Relaxed structures from a DFT study of Ru on Sr's site in SrTiO3 (Pm-3m)

They can include metastable forms and reference structures, such as a clean host or a free molecule. Learned potentials proposed many of the starting structures, and made any amorphous part.

A periodic cell (O36RuSr11Ti12), relaxed in r2SCAN:
60
Lattice="3.9067 7.8133 3.9067 3.9067 3.9067 -7.8133 -3.9067 7.8133 -3.9067" pbc="T T T"
O 0.017 9.682 -9.614
O 2.012 11.705 -9.619
O 2.084 9.635 -7.815
Sr 0.025 11.688 -7.848
O 1.765 13.785 -7.843
O 3.926 5.802 -6.176
O 3.915 13.665 -6.062
O 0.03 9.772 -6.012
O 1.972 11.716 -5.985
Ti 1.971 9.768 -5.906
Ti 1.935 13.668 -5.885
Ti 1.918 5.88 -5.803
Ti -1.928 9.737 -5.83
Ti 5.893 9.744 -5.806
O 3.924 9.776 -5.762
O 0.025 5.803 -5.695
O 1.984 7.798 -5.709
O 0.011 13.652 -5.724
O 1.95 15.606 -5.71
O 5.929 11.701 -5.563
O 1.824 2.106 -3.901
Sr -0.015 3.916 -3.902
O 2.133 5.686 -3.93
Sr 0 7.8 -3.905
Sr 3.905 7.829 -3.889
O 5.917 9.485 -3.901
O -1.651 9.695 -3.911
O 1.852 9.882 -3.9
Sr 0.02 11.716 -3.916
Sr 3.866 11.703 -3.906
Ru 7.045 12.497 -3.919
O 2.1 13.545 -3.91
O 5.617 13.868 -3.909
Sr 3.873 15.657 -3.919
O 5.952 11.7 -2.255
O 0.029 5.867 -2.078
O 1.985 7.8 -2.104
O 3.931 9.794 -2.06
O 0.018 13.614 -2.1
O 2.041 15.612 -2.113
Ti -1.994 5.909 -2.023
Ti -1.939 9.746 -2.013
Ti 5.878 9.749 -1.987
Ti 1.962 9.762 -1.983
Ti 1.951 5.846 -1.919
Ti 1.919 13.694 -1.945
O 1.942 3.902 -1.817
O 0.029 9.75 -1.774
O 1.967 11.7 -1.819
O 0.031 1.87 -1.664
Sr 0.02 3.955 -0.017
O 1.858 6.027 0.02
Sr -0.013 7.795 -0.026
Sr 3.944 7.785 0.019
O 2.145 9.584 0.024
Sr 0.004 11.728 -0.035
O 1.875 13.751 -0.002
O 1.95 3.888 1.806
O 2.018 11.694 1.805
Ti 1.923 9.8 1.887

A periodic cell (O36RuSr11Ti12, charge +2), relaxed in r2SCAN:
60
Lattice="3.9067 7.8133 3.9067 3.9067 3.9067 -7.8133 -3.9067 7.8133 -3.9067" pbc="T T T"
Ti 1.876 9.823 -9.806
Ti 1.888 13.638 -9.784
O 1.859 11.725 -9.693
Sr -0.018 11.7 -7.857
Sr 3.868 7.77 -7.82
O 2.005 9.749 -7.794
Sr 3.857 11.719 -7.849
O 1.98 13.701 -7.792
Sr 3.869 15.678 -7.818
O 2.423 3.909 -6.254
Ti 1.936 5.889 -5.853
O -1.63 7.823 -5.893
O 1.789 7.768 -5.881
O 3.924 9.552 -5.854
Ti 5.776 9.66 -5.918
Ti 1.906 9.775 -5.906
O 0.008 9.935 -5.907
O 2.123 11.726 -5.861
O 0 13.497 -5.904
Ti 1.883 13.649 -5.895
Ti 5.77 13.772 -5.924
O 1.774 15.681 -5.896
O 3.963 6.123 -5.817
Ti -1.968 9.708 -5.774
O 5.614 11.717 -5.771
O 3.907 13.876 -5.833
O 3.946 17.349 -5.771
Ru 6.923 11.715 -4.307
O 1.967 5.688 -3.957
Sr 0.001 11.688 -3.952
O 1.865 2.054 -3.903
O -1.848 5.823 -3.873
Sr -0.024 7.819 -3.864
Sr 3.853 7.801 -3.882
O -1.811 9.796 -3.871
O 1.94 9.774 -3.914
O 5.925 9.877 -3.924
Sr 3.787 11.739 -3.894
O 5.917 13.556 -3.925
O 1.841 13.709 -3.868
Sr 3.876 15.636 -3.901
Ti 1.9 5.825 -1.957
O 2.128 7.801 -1.996
Ti 1.897 9.775 -1.988
O 3.942 10.022 -1.99
O 3.943 13.45 -1.983
O -1.721 3.868 -1.92
O 1.727 3.858 -1.886
O 0.046 6.013 -1.927
O 0.047 9.613 -1.885
Ti 5.814 9.739 -1.918
O -1.689 11.758 -1.933
O 1.724 11.774 -1.943
Ti 1.937 13.738 -1.913
O -0.021 14.198 -1.658
O 2.051 5.89 0.023
Sr 3.883 7.809 -0.006
O 2.059 9.736 0.031
Sr 3.854 11.758 0.001
O 3.885 9.257 2.253

A periodic cell (O36RuSr11Ti12, charge +2, atomic moments summing to 1.9 μB), relaxed in r2SCAN:
60
Lattice="3.9067 7.8133 3.9067 3.9067 3.9067 -7.8133 -3.9067 7.8133 -3.9067" pbc="T T T"
O 0.019 9.666 -9.624
O 1.996 11.705 -9.642
O 1.757 13.776 -7.855
O 2.069 9.649 -7.811
Sr 0.027 11.68 -7.849
O 3.921 5.763 -6.261
O 3.913 13.672 -6.058
O 0.026 9.773 -6.013
O 1.967 11.72 -5.983
Ti 1.977 9.797 -5.916
Ti 1.878 13.653 -5.879
O 0.061 5.782 -5.75
Ti 5.867 9.723 -5.782
Ti -1.871 9.763 -5.808
O 3.927 9.81 -5.771
Ti 1.897 5.95 -5.732
O 1.997 7.8 -5.717
O 0.002 13.642 -5.737
O 1.937 15.614 -5.727
O 5.96 11.719 -5.482
O 1.809 2.11 -3.91
Sr -0.031 3.938 -3.905
O 2.136 5.668 -3.942
O -2.002 5.913 -3.912
Sr -0.022 7.814 -3.882
Sr 3.908 7.841 -3.868
O 5.918 9.489 -3.907
O -1.64 9.7 -3.907
O 1.852 9.876 -3.908
Sr 0.009 11.73 -3.903
Sr 3.835 11.718 -3.902
Ru 7.095 12.442 -3.919
O 2.078 13.561 -3.923
O 5.734 13.795 -3.918
Sr 3.877 15.638 -3.916
O 6.078 11.715 -2.399
O 0.027 5.877 -2.06
O 1.992 7.8 -2.106
O 3.944 9.839 -2.068
O 0.014 13.625 -2.081
O 2.056 15.608 -2.103
Ti -2.013 5.928 -2.024
Ti 5.862 9.696 -1.959
Ti -1.912 9.755 -1.994
Ti 1.964 9.783 -2.013
Ti 1.92 5.874 -1.88
Ti 1.889 13.714 -1.945
O 1.9 3.883 -1.825
O 0.027 9.753 -1.773
O 1.958 11.696 -1.837
O 0.021 1.744 -1.509
Sr -0.012 11.753 -0.052
Sr 0.011 3.98 -0.016
O 1.867 6.033 0.023
Sr -0.035 7.791 -0.046
Sr 3.947 7.772 0.032
O 2.17 9.574 0.03
O 1.928 3.89 1.813
Ti 1.842 9.828 1.812
O 2.041 11.668 1.836

A periodic cell (O36RuSr11Ti12, charge +4), relaxed in r2SCAN:
60
Lattice="3.9067 7.8133 3.9067 3.9067 3.9067 -7.8133 -3.9067 7.8133 -3.9067" pbc="T T T"
Ru 0.053 11.778 -10.718
O 0.048 10.026 -9.949
Ti 2.073 13.811 -9.56
O -1.756 9.973 -7.873
O 1.971 6.019 -7.84
Sr 0.067 7.828 -7.778
Sr 3.897 7.901 -7.815
O 1.859 9.837 -7.843
O 2.006 13.801 -7.798
Sr 3.993 11.739 -7.725
Sr 0.063 11.787 -7.536
O 2.185 3.942 -6.074
Ti -1.918 9.822 -6.092
O 3.988 5.727 -6.026
O 3.921 9.767 -5.952
O -1.818 7.877 -5.946
O 5.794 11.733 -5.86
O 2.009 11.772 -5.875
O 0.065 13.736 -5.862
Ti 1.866 5.972 -5.827
O 2.009 7.827 -5.807
Ti 1.994 9.837 -5.774
Ti 5.875 9.835 -5.841
Ti 5.933 13.644 -5.771
O 3.945 13.72 -5.841
O 0 9.813 -5.666
Ti 2.061 13.705 -5.713
O 2.083 15.7 -5.74
Sr -0.01 3.962 -3.894
O 2.014 5.761 -3.936
O -1.802 5.863 -3.922
Sr 0.08 7.803 -3.897
Sr 3.855 7.857 -3.866
O 5.774 9.595 -3.935
O 2.098 9.828 -3.907
Sr 0.091 11.812 -3.874
Sr 3.922 11.763 -3.893
O 1.99 13.676 -3.877
O -2.069 7.917 -2.156
O 0.057 2.078 -2.094
O -0.036 9.72 -2.129
O -1.978 3.98 -1.989
O 2.013 7.834 -2.027
Ti 5.794 9.695 -2.035
O 0.009 13.595 -1.969
O 3.962 13.618 -1.983
Ti -1.809 5.806 -1.905
O 0.032 5.945 -1.895
Ti 2.052 5.927 -1.878
Ti 1.969 9.842 -1.897
O 3.973 9.85 -1.865
O 1.953 11.722 -1.93
Ti 1.9 13.767 -1.854
O 2.007 3.888 -1.752
O 2.023 5.978 -0.001
O 1.898 9.756 -0.027
Sr 3.892 7.823 0.057
Sr 0.117 11.802 0.06
O 1.899 3.844 1.708
O 4.007 7.909 3.298

A periodic cell (O36RuSr11Ti12, charge +4, atomic moments summing to 1.9 μB), relaxed in r2SCAN:
60
Lattice="3.9067 7.8133 3.9067 3.9067 3.9067 -7.8133 -3.9067 7.8133 -3.9067" pbc="T T T"
Ti 1.9 9.822 -9.803
O 0.051 9.705 -9.484
O 1.654 13.643 -7.892
Sr -0.013 7.811 -7.792
O 2.181 9.74 -7.777
Sr 0.027 11.681 -7.801
O 3.85 5.434 -6.484
O 3.906 13.722 -6.147
O 0.026 9.735 -6.025
O 1.968 15.697 -6.043
O -1.865 7.803 -5.93
O 2.11 7.757 -5.889
Ti 2.025 9.786 -5.912
O 1.969 11.728 -5.885
Ti 1.877 13.677 -5.88
O 0.029 5.885 -5.696
Ti 1.843 5.929 -5.735
O 5.782 7.849 -5.741
Ti -1.836 9.733 -5.73
O 5.848 11.756 -5.673
O -0.004 13.667 -5.704
O 3.962 9.823 -5.592
O 2.113 13.728 -3.981
O 2.174 5.776 -3.931
Sr -0.03 7.822 -3.862
Sr 3.873 7.809 -3.861
O 1.792 9.745 -3.904
O -1.645 9.839 -3.882
O 6.599 10.319 -3.913
Sr 0.063 11.726 -3.93
Sr 3.729 11.75 -3.903
Ru 6.902 12.155 -3.925
O 5.613 13.56 -3.926
O 3.968 9.785 -2.209
O 5.852 11.742 -2.157
O 0.016 13.614 -2.193
O 0.048 5.854 -2.104
Ti 1.907 5.853 -1.961
O 1.962 7.795 -1.973
Ti 2.006 9.778 -2.029
O 1.982 11.708 -1.969
O -1.817 3.848 -1.918
O 1.866 3.844 -1.937
O -1.824 7.792 -1.9
Ti -1.842 9.707 -1.932
Ti 1.862 13.741 -1.914
Ti 5.862 9.745 -1.825
O 0.007 9.795 -1.727
O -0.042 1.524 -1.357
Sr -0.006 11.8 -0.056
Sr 0.017 3.89 -0.033
O 1.793 5.904 0.045
Sr -0.017 7.794 -0.041
Sr 3.929 7.776 0.016
O 2.252 9.715 0.009
O 5.638 9.795 -0.012
Sr 3.857 11.771 -0.012
O 1.852 13.624 0.006
Ti 1.818 9.845 1.781
Ti 1.949 5.82 1.866

A periodic cell (O36RuSr11Ti12, charge -2), relaxed in r2SCAN:
60
Lattice="3.9067 7.8133 3.9067 3.9067 3.9067 -7.8133 -3.9067 7.8133 -3.9067" pbc="T T T"
O -0.003 9.74 -9.682
Sr 0.001 11.72 -7.855
O 1.858 5.952 -7.763
Sr 3.89 7.827 -7.774
O 1.961 9.777 -7.791
O 1.974 13.647 -7.804
Sr 3.899 15.614 -7.79
Ti 1.948 5.826 -5.908
Ti -1.977 9.732 -5.865
O 3.9 9.744 -5.869
O 0.008 9.805 -5.912
Ti 1.934 9.755 -5.887
Ti 1.982 13.662 -5.91
O 3.9 13.676 -5.855
O 1.985 15.618 -5.885
O 1.911 3.9 -5.754
O 3.903 5.905 -5.787
O 1.935 7.823 -5.807
O 5.837 7.815 -5.824
O 1.977 11.728 -5.814
O 5.818 15.625 -5.82
O 5.728 11.718 -5.684
O -1.794 7.813 -5.643
Sr 3.898 7.812 -3.961
O -1.82 5.75 -3.853
O 1.887 5.872 -3.892
Sr 0.008 7.803 -3.88
O 5.773 9.702 -3.869
O 1.909 9.789 -3.898
O -1.805 9.881 -3.865
Sr 0 11.726 -3.936
Sr 3.899 11.714 -3.885
O 1.891 13.729 -3.873
Sr 3.905 15.627 -3.93
O 1.984 3.914 -1.977
Ti 1.924 5.818 -1.991
O 3.91 5.848 -2.025
Ti -1.987 5.874 -2.004
O 1.914 7.817 -1.978
Ti -1.995 9.739 -2.018
Ti 1.924 9.793 -1.97
O 3.894 9.78 -1.987
Ti 5.894 9.808 -2.022
O 1.969 11.717 -1.951
O 3.903 13.641 -1.967
O 0.017 5.821 -1.853
O -1.864 7.811 -1.902
O 0.018 9.797 -1.869
Ti 1.942 13.699 -1.941
O 0.008 2.11 -1.731
O 0.009 13.549 -1.738
Sr 3.909 7.812 -0.42
O 2.05 5.893 0.032
Sr 0.002 7.803 -0.015
O 2.028 9.735 0.042
O 5.784 9.688 0.037
Sr 3.896 11.704 -0.019
Ti 1.974 5.862 1.971
Ti 1.985 9.753 1.986
Ru 3.92 7.831 2.273

A periodic cell (O36RuSr11Ti12, charge -1, atomic moments summing to 1 μB), relaxed in r2SCAN:
60
Lattice="3.9067 7.8133 3.9067 3.9067 3.9067 -7.8133 -3.9067 7.8133 -3.9067" pbc="T T T"
O -0.008 9.767 -9.673
Sr -0.005 11.724 -7.857
O 1.856 5.935 -7.77
Sr 3.877 7.833 -7.775
O 1.965 9.786 -7.79
O 1.981 13.65 -7.801
Sr 3.887 15.615 -7.795
Ti 1.961 5.822 -5.921
Ti 5.859 9.722 -5.86
Ti -1.979 9.764 -5.868
O 0.005 9.774 -5.904
Ti 1.921 9.755 -5.899
O 3.915 9.791 -5.87
Ti 1.96 13.659 -5.921
O 2.003 15.617 -5.86
O 1.894 3.9 -5.754
O 3.91 5.882 -5.791
O 1.974 7.824 -5.817
O 5.815 7.816 -5.822
O 1.946 11.727 -5.803
O 3.902 13.635 -5.843
Ti 5.86 13.716 -5.846
O 5.775 15.631 -5.815
O -1.845 7.808 -5.696
O 5.836 11.723 -5.739
Sr 3.888 7.807 -3.958
O -1.825 5.76 -3.852
O 1.894 5.877 -3.889
Sr 0.004 7.8 -3.911
O 5.776 9.71 -3.873
O 1.918 9.774 -3.895
O -1.814 9.866 -3.867
Sr 0.005 11.724 -3.944
Sr 3.917 11.705 -3.915
O 1.88 13.723 -3.856
Sr 3.887 15.629 -3.925
O 2.019 3.917 -1.966
Ti 1.914 5.823 -2.002
Ti -1.995 5.89 -2.007
O 3.911 5.879 -2.021
O 1.9 7.814 -1.952
Ti -1.994 9.724 -2.024
O 3.896 9.749 -1.98
Ti 1.922 9.776 -1.99
Ti 5.888 9.808 -2.034
Ti 1.966 13.647 -1.95
O 3.907 13.668 -1.956
O 0.015 5.795 -1.853
O -1.846 7.812 -1.91
O 0.022 9.823 -1.872
O 2.004 11.713 -1.949
O -0.005 2.14 -1.725
O 0.014 13.547 -1.733
Sr 3.906 7.808 -0.387
O 2.061 5.883 0.044
Sr 0.003 7.805 -0.018
Sr 3.901 11.701 -0.028
O 2.033 9.746 0.056
O 5.762 9.697 0.056
Ru 3.947 7.844 2.391

A periodic cell (O36RuSr11Ti12, charge +1, atomic moments summing to 1 μB), relaxed in r2SCAN:
60
Lattice="3.9067 7.8133 3.9067 3.9067 3.9067 -7.8133 -3.9067 7.8133 -3.9067" pbc="T T T"
Ti 1.886 9.822 -9.814
O 1.874 11.724 -9.802
Ti 1.901 13.627 -9.801
Sr 3.849 11.723 -7.852
Sr 3.891 7.762 -7.806
O 1.99 9.858 -7.791
Sr 0.004 11.714 -7.809
O 1.991 13.59 -7.791
Sr 3.888 15.679 -7.807
O 1.822 7.784 -5.994
O 5.652 11.721 -5.963
O 1.821 15.664 -5.996
Ti 1.921 9.747 -5.907
Ti 5.794 9.658 -5.905
O 0.008 9.921 -5.878
O -0.005 13.545 -5.88
Ti 1.902 13.669 -5.894
Ti 5.787 13.786 -5.916
Ti 1.966 5.819 -5.847
O 3.935 6.044 -5.78
O -1.666 7.819 -5.774
O 3.925 9.583 -5.818
Ti -1.951 9.707 -5.827
O 2.106 11.726 -5.768
O 3.922 13.851 -5.806
O 3.93 17.41 -5.772
O 2.072 3.909 -5.634
Ru 7.051 11.717 -4.6
Sr 0.019 11.698 -3.952
O 1.927 5.967 -3.891
Sr -0.003 7.807 -3.879
Sr 3.84 7.791 -3.867
O 1.934 9.676 -3.907
O -1.883 9.913 -3.873
O 5.969 10.058 -3.896
Sr 3.846 11.721 -3.9
O 5.974 13.38 -3.897
O 1.891 13.787 -3.886
Sr 3.859 15.643 -3.891
O 1.895 17.463 -3.873
O 1.764 3.874 -2.033
Ti 1.887 5.83 -1.966
Ti 1.904 9.766 -1.988
O 3.915 9.911 -1.991
O 1.769 11.764 -2.038
O 3.926 13.519 -1.996
O 0.016 5.99 -1.905
O 0.018 9.646 -1.914
Ti 5.844 9.8 -1.927
Ti 1.972 13.714 -1.947
O -1.764 3.882 -1.803
O 2.069 7.82 -1.837
O -1.757 11.747 -1.806
O 0.002 14.058 -1.815
Sr 3.903 7.811 -0.068
O 2.002 5.737 0.029
O 2.001 9.895 0.026
Sr 3.909 11.736 -0.041
O 2.034 13.535 0.033
O 3.904 9.386 2.087

A periodic cell (O36RuSr11Ti12, charge +3, atomic moments summing to 1 μB), relaxed in r2SCAN:
60
Lattice="3.9067 7.8133 3.9067 3.9067 3.9067 -7.8133 -3.9067 7.8133 -3.9067" pbc="T T T"
Ti 1.872 9.826 -9.813
Ti 1.885 13.631 -9.789
O 1.866 11.726 -9.697
Sr 0.001 11.706 -7.859
Sr 3.875 7.779 -7.829
O 2.016 9.748 -7.785
O 1.952 13.696 -7.792
Sr 3.87 15.69 -7.827
O 2.485 3.9 -6.302
O -1.63 7.82 -5.889
O 1.79 7.769 -5.882
Ti 1.947 9.786 -5.911
O -0.003 9.939 -5.918
O 2.113 11.722 -5.864
O -0.007 13.494 -5.884
Ti 1.863 13.648 -5.904
Ti 5.73 13.792 -5.936
O 3.898 13.879 -5.861
O 1.774 15.681 -5.909
Ti 1.937 5.912 -5.846
O 3.96 6.122 -5.841
O 3.922 9.566 -5.826
Ti -1.884 9.739 -5.777
O 3.945 17.352 -5.754
O 5.61 11.714 -5.736
Ru 6.905 11.738 -4.304
O 1.982 5.678 -3.965
O -1.868 5.824 -3.874
Sr -0.02 7.825 -3.855
Sr 3.849 7.799 -3.885
O -1.795 9.806 -3.87
O 1.919 9.771 -3.912
O 5.962 9.929 -3.926
Sr 0.014 11.698 -3.941
Sr 3.742 11.75 -3.882
O 5.896 13.54 -3.936
O 1.854 13.704 -3.865
Sr 3.879 15.636 -3.899
Ti 1.891 5.839 -1.972
O 2.118 7.787 -2.005
Ti 1.89 9.79 -1.989
O 3.955 10.02 -2.014
O 3.955 13.447 -1.976
O 1.71 3.842 -1.895
O -1.721 3.865 -1.917
O 0.039 6.003 -1.941
O 0.047 9.625 -1.86
Ti 5.808 9.72 -1.901
O -1.699 11.761 -1.919
O 1.741 11.762 -1.935
Ti 1.941 13.763 -1.912
O -0.037 14.194 -1.676
Sr -0.051 7.814 -0.052
O 2.025 5.887 0.024
Sr 3.885 7.797 -0.014
O 2.096 9.709 0.045
O 5.753 9.855 0.005
Sr 3.847 11.763 -0.006
Ti 1.881 5.739 1.877
O 3.853 9.152 2.362

A periodic cell (O36RuSr11Ti12, charge +3, atomic moments summing to 2.8 μB), relaxed in r2SCAN:
60
Lattice="3.9067 7.8133 3.9067 3.9067 3.9067 -7.8133 -3.9067 7.8133 -3.9067" pbc="T T T"
Ti 1.866 9.829 -9.815
Ti 1.885 13.624 -9.778
O 1.862 11.726 -9.722
Sr 3.83 11.723 -7.854
Sr 3.879 7.782 -7.83
O 1.985 9.778 -7.8
Sr 0.003 11.701 -7.821
O 1.968 13.669 -7.798
Sr 3.887 15.678 -7.831
O 2.52 3.906 -6.1
O 1.809 7.745 -5.954
O 1.796 15.699 -5.955
O -1.657 7.815 -5.867
O 3.925 9.584 -5.867
Ti 1.904 9.757 -5.924
O -0.002 9.901 -5.9
O 5.711 11.719 -5.909
O -0.002 13.524 -5.903
Ti 1.865 13.666 -5.904
Ti 1.964 5.858 -5.818
O 3.959 6.137 -5.85
O 2.081 11.719 -5.847
O 3.915 13.848 -5.849
O 3.948 17.33 -5.813
Ti -1.94 9.729 -5.744
Ru 6.867 11.712 -4.352
Sr 0.015 11.694 -3.96
Sr -0.036 3.946 -3.9
O 1.965 5.744 -3.948
O -1.821 5.784 -3.87
Sr -0.017 7.82 -3.863
Sr 3.849 7.804 -3.88
O 1.938 9.725 -3.92
O -1.789 9.834 -3.858
O 5.836 10.086 -3.944
Sr 3.7 11.739 -3.899
O 5.834 13.353 -3.941
O 1.845 13.735 -3.869
Sr 3.86 15.642 -3.904
Ti 1.897 5.85 -1.953
O 2.121 7.797 -1.958
Ti 1.892 9.782 -1.997
O 3.953 10.023 -1.997
O 1.734 11.766 -1.987
O 3.948 13.447 -1.98
O 1.741 3.847 -1.921
O -1.724 3.862 -1.866
O 0.049 6.003 -1.909
O 0.049 9.623 -1.871
Ti 5.815 9.771 -1.873
O -1.707 11.766 -1.869
Ti 1.982 13.742 -1.909
O -0.036 14.158 -1.573
O 2.074 5.833 0.021
Sr 3.894 7.811 -0.002
O 2.086 9.79 0.025
O 5.766 9.818 0.01
Ti 1.863 5.727 1.857
Ti 1.85 9.895 1.851
O 3.877 9.279 2.341

A periodic cell (O36RuSr11Ti12, charge +4, atomic moments summing to 1.9 μB), relaxed in r2SCAN:
60
Lattice="3.9067 7.8133 3.9067 3.9067 3.9067 -7.8133 -3.9067 7.8133 -3.9067" pbc="T T T"
Ti 1.906 9.855 -9.797
O 0.022 9.672 -9.668
Ti 1.988 13.653 -9.649
O 1.974 11.706 -9.5
Ru 3.491 4.81 -7.812
O 2.09 6.11 -7.801
Sr 0.025 7.826 -7.805
Sr 3.905 8.014 -7.813
Sr 0.03 11.703 -7.798
Sr 3.884 11.707 -7.823
O 1.924 13.861 -7.847
O 1.935 9.603 -7.748
O 3.89 5.897 -6.055
Ti -1.911 9.81 -5.952
O 1.91 11.72 -6.019
Ti 1.976 9.82 -5.859
O 3.964 9.885 -5.841
Ti 1.915 13.631 -5.758
O 3.953 13.552 -5.844
O 0.02 13.681 -5.823
Ti 1.889 5.975 -5.682
O -0.04 9.747 -5.695
O 1.983 15.62 -5.661
O 1.95 7.808 -5.625
O 6.276 11.784 -5.233
O 1.935 2.204 -3.875
Sr -0.055 3.965 -3.877
O 2.014 5.587 -3.895
O -1.894 5.972 -3.892
Sr -0.037 7.831 -3.855
O -2.493 9.051 -3.903
O 5.854 9.431 -3.901
O 2.038 9.927 -3.889
Sr 0.073 11.743 -3.884
Sr 3.927 11.712 -3.885
O 2.005 13.492 -3.911
Sr 3.885 7.821 -3.842
O 6.306 11.784 -2.538
O 2.04 15.586 -2.202
O 1.978 7.793 -2.124
O -0.061 9.747 -2.091
Ti 5.932 9.653 -2.037
Ti 2.027 9.818 -2.016
O 3.979 13.533 -1.964
O 0.03 13.586 -2
O 0.02 5.859 -1.924
O 3.992 9.865 -1.94
Ti 1.898 13.75 -1.897
O -0.017 1.95 -1.766
Ti 1.944 5.913 -1.848
O 1.937 11.665 -1.77
O 1.961 3.852 -1.634
Sr 3.943 7.81 0.034
O 1.988 9.517 0.014
Sr 0.035 11.758 -0.033
O 1.968 6.135 0.069
O 1.939 3.889 1.701
Ti 1.877 9.875 1.805
O 1.947 11.692 1.783
Ti 2.002 5.746 1.995

A periodic cell (O36RuSr11Ti12, charge +4), relaxed in r2SCAN:
60
Lattice="3.9067 7.8133 3.9067 3.9067 3.9067 -7.8133 -3.9067 7.8133 -3.9067" pbc="T T T"
Ti 1.933 9.863 -9.773
O 0.047 9.706 -9.697
O 2.044 11.759 -9.559
Ti 2.003 13.718 -9.572
Ru 3.316 4.64 -7.818
O 1.987 6.064 -7.801
Sr 0.047 7.837 -7.804
Sr 3.868 7.938 -7.818
O 1.948 9.673 -7.765
Sr 0.068 11.739 -7.82
O 1.909 13.906 -7.809
O 3.975 5.807 -6.193
Ti -1.897 9.843 -6.042
O 1.946 11.758 -5.983
Ti 1.999 9.845 -5.852
O 3.957 13.646 -5.891
O 0.091 5.813 -5.828
O 3.957 9.879 -5.837
O 0.039 13.708 -5.794
Ti 1.919 5.976 -5.722
O 2.021 7.829 -5.676
O -0.036 9.776 -5.703
Ti 1.93 13.696 -5.733
O 1.992 15.656 -5.645
O 6.092 11.765 -5.369
O 1.944 2.263 -3.909
Sr -0.033 4 -3.916
O 2.074 5.659 -3.902
O -1.814 5.883 -3.886
Sr 0.027 7.822 -3.851
O -2.984 7.909 -3.912
O 5.885 9.447 -3.911
O 2.019 9.915 -3.894
Sr 0.089 11.773 -3.88
Sr 3.891 11.753 -3.882
O 2.036 13.557 -3.88
Sr 3.877 7.868 -3.821
O 6.106 11.761 -2.431
O 1.978 7.829 -2.085
Ti 5.93 9.71 -2.071
O -0.053 9.795 -2.08
O 2.062 15.659 -2.148
Ti 2.029 9.826 -2.003
O 3.98 9.844 -1.961
O 0.045 13.62 -1.982
O 0.054 5.881 -1.919
Ti 1.952 5.902 -1.857
Ti 1.91 13.764 -1.891
O 1.973 11.708 -1.819
O 0.064 1.892 -1.633
O 1.969 3.881 -1.643
Sr 0.023 7.817 0.006
Sr 3.931 7.829 0.032
O 2.037 9.604 0.026
Sr 0.085 11.799 -0.01
O 1.979 6.132 0.068
O 1.93 3.895 1.693
Ti 1.898 9.887 1.844
O 2.021 11.721 1.845
Ti 1.988 5.79 1.975

A periodic cell (O36RuSr11Ti12), relaxed in r2SCAN:
60
Lattice="3.9067 7.8133 3.9067 3.9067 3.9067 -7.8133 -3.9067 7.8133 -3.9067" pbc="T T T"
Ti 1.882 9.816 -9.837
O 2.097 7.793 -9.621
O 2.099 15.658 -9.619
Sr 3.821 11.727 -7.896
O 1.962 9.881 -7.824
Sr -0.001 11.722 -7.828
O 1.959 13.567 -7.822
Sr 3.881 15.67 -7.835
O 1.804 15.667 -6.051
O 1.809 7.785 -6.039
Ti 1.953 5.816 -5.876
Ti -1.971 9.723 -5.857
Ti 5.8 9.708 -5.917
Ti 1.918 9.752 -5.919
O -0.007 9.915 -5.903
O -0.026 13.561 -5.902
Ti 1.913 13.688 -5.904
O 3.907 6.029 -5.814
O -1.69 7.818 -5.798
O 3.895 9.598 -5.846
O 2.074 11.729 -5.777
O 3.892 13.848 -5.844
O 3.903 17.425 -5.811
O 2.015 3.909 -5.599
Sr -0.002 11.707 -3.971
O 1.913 6.009 -3.915
Sr -0.017 7.817 -3.906
Sr 3.842 7.804 -3.903
O 1.913 9.652 -3.933
O -1.91 9.937 -3.907
O 5.909 10.077 -3.917
Sr 3.829 11.729 -3.917
O 5.909 13.382 -3.918
O 1.897 13.81 -3.931
Sr 3.857 15.642 -3.921
O 1.894 17.43 -3.913
O 1.775 3.877 -2.105
O 1.765 11.762 -2.107
Ti 1.893 5.843 -1.983
O -2.037 7.818 -2.036
Ti -2.011 9.738 -2.011
Ti 1.909 9.783 -1.991
Ti 5.851 9.816 -1.957
O 3.881 9.903 -2.009
O 3.903 13.525 -2.01
Ti 1.946 13.725 -1.961
O -0.01 5.973 -1.947
O -0.009 9.663 -1.948
O -0.008 13.983 -1.904
O 2.032 7.821 -1.831
Sr 3.893 7.821 -0.076
Sr -0.02 3.871 -0.019
O 1.968 5.685 -0.014
O 1.966 9.949 -0.016
Sr 3.892 11.738 -0.049
O 1.999 13.516 -0.003
O 1.701 7.818 1.686
Ti 1.889 9.839 1.89
O 3.896 9.477 2.003
Ru 3.094 7.82 3.095

A periodic cell (O36RuSr11Ti12, charge -1, atomic moments summing to 0.9 μB), relaxed in r2SCAN:
60
Lattice="3.9067 7.8133 3.9067 3.9067 3.9067 -7.8133 -3.9067 7.8133 -3.9067" pbc="T T T"
O -0.017 10.057 -9.849
O 2.172 11.74 -9.226
O 1.89 6.052 -7.848
Sr 0.003 7.819 -7.82
O 1.925 9.529 -7.811
Sr -0.002 11.735 -7.77
O 1.905 13.95 -7.809
O 3.889 5.586 -5.954
O 1.885 11.73 -6.039
Ti 1.96 5.829 -5.91
Ti -1.971 9.719 -5.89
Ti 1.983 9.779 -5.896
O 3.898 9.859 -5.891
O 3.899 13.61 -5.906
Ti 1.994 13.728 -5.882
O -0.016 6.018 -5.845
O 0.007 9.681 -5.849
O 5.894 11.735 -5.817
O 2.101 7.781 -5.713
O 2.091 15.683 -5.705
O -2.01 6.155 -3.955
Sr 0.095 7.823 -3.957
Sr 3.914 11.743 -3.963
O 1.99 2.152 -3.938
Sr 0.018 3.926 -3.924
O 2.001 5.726 -3.917
Sr 3.9 7.851 -3.898
O -1.996 9.48 -3.949
O 5.802 9.599 -3.94
O 1.971 9.919 -3.918
Sr 0.031 11.732 -3.928
O 1.982 13.519 -3.939
Ru -3.105 7.82 -3.165
O 1.895 15.648 -2.282
O 1.855 7.826 -2.087
O 5.556 11.737 -2.052
O -0.016 13.537 -2.052
O -0.012 2.121 -2.041
O -0.005 5.779 -2.032
Ti 1.982 5.852 -1.954
O 3.893 9.643 -1.956
Ti 1.982 9.788 -1.956
Ti 5.87 9.847 -1.991
O -0.005 9.884 -2.01
Ti 1.947 13.725 -1.984
Ti -1.908 5.915 -1.934
O 3.916 5.969 -1.938
Ti -1.909 9.758 -1.925
O 2.052 3.898 -1.787
O 2.058 11.762 -1.809
Sr 0.02 3.892 -0.014
O 1.924 5.993 -0.033
Sr 3.894 7.827 -0.02
O 1.943 9.675 -0.03
Sr 0.012 11.775 -0.023
Sr 0.135 7.835 0.076
O 1.815 3.883 1.757
O 1.816 11.771 1.767
Ti 2.005 5.891 1.976
Ti 2.004 9.779 1.97
